Relaxed structures: PdPtNi2Ge2

In PdPtNi2Ge2, a fraction x of the Ge atoms was replaced by Si. Every composition used one cell of 12 atoms with 4 of these sites, and the atoms and the lattice relaxed.

PdPtNi2Ge2 (P21/m), relaxed in r2SCAN (VASP):
{"group": "P2_1/m", "cell": {"a": 6.186, "b": 3.635, "c": 7.228, "beta": 90.03}, "sites": [["Ge", "2e", 0.2427, 0.75, 0.1269], ["Ge", "2e", 0.2482, 0.75, 0.6237], ["Ni", "2e", 0.003, 0.75, 0.8742], ["Ni", "2e", 0.0041, 0.25, 0.6239], ["Pd", "2e", 0.3607, 0.25, 0.8783], ["Pt", "2e", 0.3565, 0.25, 0.3709]]}

PdPtNi2Ge2 (P21/m), relaxed in PBEsol (VASP):
{"group": "P2_1/m", "cell": {"a": 6.181, "b": 3.61, "c": 7.18, "beta": 90.03}, "sites": [["Ge", "2e", 0.2446, 0.75, 0.126], ["Ge", "2e", 0.2486, 0.75, 0.6245], ["Ni", "2e", 0.0021, 0.75, 0.8744], ["Ni", "2e", 0.0032, 0.25, 0.6242], ["Pd", "2e", 0.3602, 0.25, 0.878], ["Pt", "2e", 0.3567, 0.25, 0.3715]]}

Pd2Pt2Ni4SiGe3 (Pm), relaxed in PBEsol (VASP):
{"group": "Pm", "cell": {"a": 6.149, "b": 3.585, "c": 7.148, "beta": 90.18}, "sites": [["Ge", "1a", 0.2469, 0, 0.251], ["Ge", "1b", 0.7524, 0.5, 0.5015], ["Ge", "1b", 0.7559, 0.5, 0.9967], ["Ni", "1a", 0.0014, 0, 0.5038], ["Ni", "1a", 0.0067, 0, 0.9951], ["Ni", "1b", 0.0095, 0.5, 0.7494], ["Ni", "1b", 0.9993, 0.5, 0.2503], ["Pd", "1a", 0.6415, 0, 0.2469], ["Pd", "1b", 0.3579, 0.5, 0.9947], ["Pt", "1a", 0.6295, 0, 0.7531], ["Pt", "1b", 0.3547, 0.5, 0.5086], ["Si", "1a", 0.2444, 0, 0.7488]]}

PdPtNi2SiGe (P21/m), relaxed in PBEsol (VASP):
{"group": "P2_1/m", "cell": {"a": 6.117, "b": 3.571, "c": 7.11, "beta": 91.11}, "sites": [["Ge", "2e", 0.2541, 0.75, 0.8791], ["Ni", "2e", 0.0028, 0.25, 0.8733], ["Ni", "2e", 0.0043, 0.75, 0.6219], ["Pd", "2e", 0.3672, 0.25, 0.6141], ["Pt", "2e", 0.3495, 0.25, 0.1485], ["Si", "2e", 0.2391, 0.75, 0.3769]]}

Pd2Pt2Ni4Si3Ge (Pm), relaxed in PBEsol (VASP):
{"group": "Pm", "cell": {"a": 6.081, "b": 3.55, "c": 7.06, "beta": 90.04}, "sites": [["Ge", "1b", 0.7514, 0.5, 0.5005], ["Ni", "1a", 0.0037, 0, 0.9994], ["Ni", "1a", 0.0044, 0, 0.5006], ["Ni", "1b", 0.0008, 0.5, 0.2461], ["Ni", "1b", 0.0077, 0.5, 0.7526], ["Pd", "1a", 0.6331, 0, 0.2388], ["Pd", "1b", 0.3641, 0.5, 0.004], ["Pt", "1a", 0.6346, 0, 0.7645], ["Pt", "1b", 0.3523, 0.5, 0.4957], ["Si", "1a", 0.2425, 0, 0.2502], ["Si", "1a", 0.2465, 0, 0.7501], ["Si", "1b", 0.7588, 0.5, 0.9974]]}

PdPtNi2Si2 (P21/m), relaxed in r2SCAN (VASP):
{"group": "P2_1/m", "cell": {"a": 6.035, "b": 3.551, "c": 7.066, "beta": 90.11}, "sites": [["Ni", "2e", 0.0037, 0.75, 0.8747], ["Ni", "2e", 0.0044, 0.25, 0.6243], ["Pd", "2e", 0.365, 0.25, 0.8789], ["Pt", "2e", 0.3633, 0.25, 0.3707], ["Si", "2e", 0.2405, 0.75, 0.1281], ["Si", "2e", 0.245, 0.75, 0.6231]]}

PdPtNi2Si2 (P21/m), relaxed in PBEsol (VASP):
{"group": "P2_1/m", "cell": {"a": 6.033, "b": 3.531, "c": 7.028, "beta": 90.08}, "sites": [["Ni", "2e", 0.0029, 0.75, 0.8748], ["Ni", "2e", 0.0037, 0.25, 0.6245], ["Pd", "2e", 0.3644, 0.25, 0.8785], ["Pt", "2e", 0.363, 0.25, 0.3711], ["Si", "2e", 0.2422, 0.75, 0.1272], ["Si", "2e", 0.2456, 0.75, 0.6238]]}
